Relaxed structures: SnS2

Films of SnS2 with (001) faces were cut to different thicknesses. Each has the bulk's composition, and bare surfaces. The in-plane lattice was held at the bulk's, and all atoms relaxed.

SnS2 (Fd-3m), relaxed in PBE (GPAW):
{"group": "Fd-3m", "origin": 2, "cell": {"a": 10.53}, "sites": [["S", "32e", 0.0032, 0.0032, 0.2468], ["Sn", "16c", 0, 0, 0]]}

The (001) surface of SnS2 (Fd-3m), 5.3 Å film, relaxed in PBE (GPAW):
12
Lattice="7.446 0 0 0 7.446 0 0 0 15.7083" pbc="T T F"
S 1.755 3.723 6.35
S 5.691 3.723 6.35
S 1.712 0 6.423
S 5.734 0 6.423
Sn 0 2.026 6.781
Sn 0 5.42 6.781
Sn 2.026 0 8.927
Sn 5.42 0 8.927
S 0 1.712 9.285
S 0 5.734 9.285
S 3.723 1.755 9.359
S 3.723 5.691 9.359

The (001) surface of SnS2 (Fd-3m), 7.9 Å film, relaxed in PBE (GPAW):
18
Lattice="7.446 0 0 0 7.446 0 0 0 18.346" pbc="T T F"
S 1.743 3.723 6.296
S 5.703 3.723 6.296
S 1.719 0 6.563
S 5.727 0 6.563
Sn 0 2.011 6.763
Sn 0 5.435 6.763
S 3.723 1.821 9.064
S 3.723 5.625 9.064
Sn 1.861 0 9.173
Sn 5.584 0 9.173
S 0 1.821 9.282
S 0 5.625 9.282
Sn 3.723 2.011 11.583
Sn 3.723 5.435 11.583
S 2.004 0 11.783
S 5.442 0 11.783
S 1.98 3.723 12.05
S 5.466 3.723 12.05

The (001) surface of SnS2 (Fd-3m), 10.6 Å film, relaxed in PBE (GPAW):
24
Lattice="7.446 0 0 0 7.446 0 0 0 20.9838" pbc="T T F"
S 1.743 3.723 6.289
S 5.703 3.723 6.289
S 1.726 0 6.557
S 5.72 0 6.557
Sn 0 2.01 6.752
Sn 0 5.436 6.752
Sn 1.88 0 9.168
Sn 5.566 0 9.168
S 3.723 1.814 9.193
S 3.723 5.632 9.193
S 0 1.808 9.261
S 0 5.638 9.261
S 1.915 3.723 11.723
S 5.531 3.723 11.723
S 1.909 0 11.791
S 5.537 0 11.791
Sn 3.723 1.843 11.816
Sn 3.723 5.603 11.816
Sn 1.713 3.723 14.232
Sn 5.733 3.723 14.232
S 3.723 1.997 14.426
S 3.723 5.449 14.426
S 0 1.98 14.695
S 0 5.466 14.695

The (001) surface of SnS2 (Fd-3m), 13.2 Å film, relaxed in PBE (GPAW):
30
Lattice="7.446 0 0 0 7.446 0 0 0 23.6216" pbc="T T F"
S 1.743 3.723 6.287
S 5.703 3.723 6.287
S 1.726 0 6.558
S 5.72 0 6.558
Sn 0 2.012 6.754
Sn 0 5.434 6.754
Sn 1.881 0 9.166
Sn 5.565 0 9.166
S 3.723 1.822 9.19
S 3.723 5.624 9.19
S 0 1.81 9.262
S 0 5.636 9.262
S 1.921 0 11.773
S 5.525 0 11.773
Sn 3.723 1.861 11.811
S 1.921 3.723 11.848
S 5.525 3.723 11.848
Sn 3.723 5.584 11.811
S 0 1.913 14.36
S 3.723 1.901 14.432
S 0 5.533 14.36
S 3.723 5.545 14.432
Sn 1.881 3.723 14.455
Sn 5.565 3.723 14.455
Sn 0 1.711 16.867
Sn 0 5.735 16.867
S 1.726 3.723 17.063
S 5.72 3.723 17.063
S 1.743 0 17.334
S 5.703 0 17.334
